Relaxed structures: CaTe

One point defect at a time was put into CaTe: Ca vacancy; Te interstitial; F interstitial. The perfect cell has 32 atoms. Its lattice was held, and the atoms relaxed.

A neutral Ca vacancy in CaTe (Fm-3m), 32-atom cell, spin-polarized, relaxed in PBEsol (VASP):
{"group": "Im-3m", "cell": {"a": 12.6}, "sites": [["Ca", "6b", 0, 0, 0.5], ["Ca", "24h", 0, 0.2474, 0.2474], ["Te", "8c", 0.25, 0.25, 0.25], ["Te", "12d", 0, 0.25, 0.5], ["Te", "12e", 0, 0, 0.2518]]}

A neutral Te interstitial in CaTe (Fm-3m), 32-atom cell, relaxed in PBEsol (VASP):
{"group": "Fmm2", "cell": {"a": 12.6, "b": 17.819, "c": 17.819}, "sites": [["Ca", "8b", 0.25, 0.25, 0.0053], ["Ca", "8b", 0.25, 0.25, 0.2557], ["Ca", "8c", 0, 0.121, 0.1302], ["Ca", "8c", 0, 0.1211, 0.881], ["Ca", "8c", 0, 0.1471, 0.3766], ["Ca", "8c", 0, 0.1488, 0.6334], ["Ca", "8d", 0.2376, 0, 0.5058], ["Ca", "8d", 0.2499, 0, 0.7555], ["Te", "4a", 0, 0, 0.0057], ["Te", "4a", 0, 0, 0.2514], ["Te", "4a", 0, 0, 0.4319], ["Te", "4a", 0, 0, 0.5835], ["Te", "4a", 0, 0, 0.7609], ["Te", "8c", 0, 0.2422, 0.005], ["Te", "8c", 0, 0.25, 0.7557], ["Te", "16e", 0.2488, 0.1271, 0.131], ["Te", "16e", 0.2489, 0.1268, 0.8801]]}

A neutral F interstitial in CaTe (Fm-3m), 32-atom cell, relaxed in PBEsol (VASP):
{"group": "I-43m", "cell": {"a": 12.6}, "sites": [["Ca", "8c", 0.1101, 0.1101, 0.1101], ["Ca", "24g", 0.1171, 0.3719, 0.3719], ["F", "2a", 0, 0, 0], ["Te", "8c", 0.1402, 0.1402, 0.8598], ["Te", "24g", 0.1214, 0.1214, 0.368]]}
